Relaxed structures: FeBiI

In FeBiI, every I atom was replaced by Cl or Br. Each began in the structure of FeBiI, and the atoms and the lattice relaxed within its symmetry.

FeBiBr (Pmn21), held on the lattice of FeBiI, spin-polarized, relaxed in PBEsol (VASP):
{"group": "Pmn2_1", "cell": {"a": 3.734, "b": 5.839, "c": 6.521}, "sites": [["Bi", "2a", 0, 0.9909, 0.3415], ["Br", "2a", 0, 0.5203, 0.6535], ["Fe", "2a", 0, 0.7316, 0.0051]]}
